Computed properties of HfNiAgAl (F-43m)

This crystal was built from TiCoAgAl (I-4m2; itself made from TiAl3 by substitution) by replacing Co by Ni, then replacing Ti by Hf.

Method
r2SCAN: meta-GGA DFT (our DFT code), gave the structure
HSE06: hybrid DFT (our DFT code), relaxed for itself
PBEsol: plane-wave DFT (GPAW), relaxed for itself

Computing times, on virtual CPUs of a shared AMD EPYC server
Method | k-points | One run
r2SCAN (our DFT code) | 11×11×11 | 29 s on 1 CPU
r2SCAN (VASP) | 11×11×11 | not given
PBEsol (GPAW) | 11×11×11 | not given
r2SCAN (our DFT code, second run) | 11×11×11 | 54 s on 1 CPU
HSE06 (our DFT code) | 9×9×9 | 31 s on 6 CPUs
HSE12 (our DFT code) | 9×9×9 | 38 s on 6 CPUs
RPA@r2SCAN (VASP) | n/a | not given
One run is the wall time to compute the 4-atom cell from scratch, at fixed geometry with those k-points, plus any analysis of its bands, orbitals and charges, which differs between methods. The RPA's time for a cell covers about twenty starts of its program, on the primitive cell and several k-meshes, which count as one run.

A machine-learned potential finds that this structure, once disturbed, distorts and gains at least 46 meV per atom. The properties listed below are for a state with no moment on Ni. HSE06 tends to make a metal's bands too wide and its moments too large, so a GGA is often nearer to measurement. The density of states is a broadened average over interpolated bands, and can be 20% or more from the value at the Fermi level itself.

Properties
Property | r2SCAN | HSE06 | PBEsol
Formation energy (eV/atom) | −0.148 | −0.150 | −0.201
Volume per atom (Å³) | 15.56 | 15.71 | 15.34
Bulk modulus (GPa) | n/a | 128 | n/a
Density of states at E_F (states/eV per atom) | 0.46 | 0.33 | 0.48

It has no band gap in r2SCAN, and the states at the Fermi level are mainly Hf d and Ni d. It has none in HSE06 or HSE12 either.

Stability
At 0 K, HSE06 finds no imaginary vibration at the zone centre, though the machine-learned potential SevenNet-0 finds it unstable, with imaginary vibration in a supercell of 32 atoms (down to 47i cm⁻¹). The RPA's numerical error is about 5 meV per atom in a crystal with a clear gap and 15 in one without, or at times three times that, so it doesn't resolve smaller differences. Its formation energies count from magnetic elements whose own energies can be 0.1 to 0.2 eV per atom off. In RPA@r2SCAN (VASP), at the r2SCAN geometry, this crystal's formation energy from the elements is −0.114 eV/atom.

Structure
data_HfNiAgAl
_symmetry_space_group_name_H-M 'F-43m'
_symmetry_Int_Tables_number 216
_cell_length_a 6.29
_cell_length_b 6.29
_cell_length_c 6.29
_cell_angle_alpha 90
_cell_angle_beta 90
_cell_angle_gamma 90
loop_
_atom_site_label
_atom_site_fract_x
_atom_site_fract_y
_atom_site_fract_z
Al1 0.25 0.25 0.25
Hf1 0 0 0
Ni1 0.25 0.25 0.75
Ag1 0 0 0.5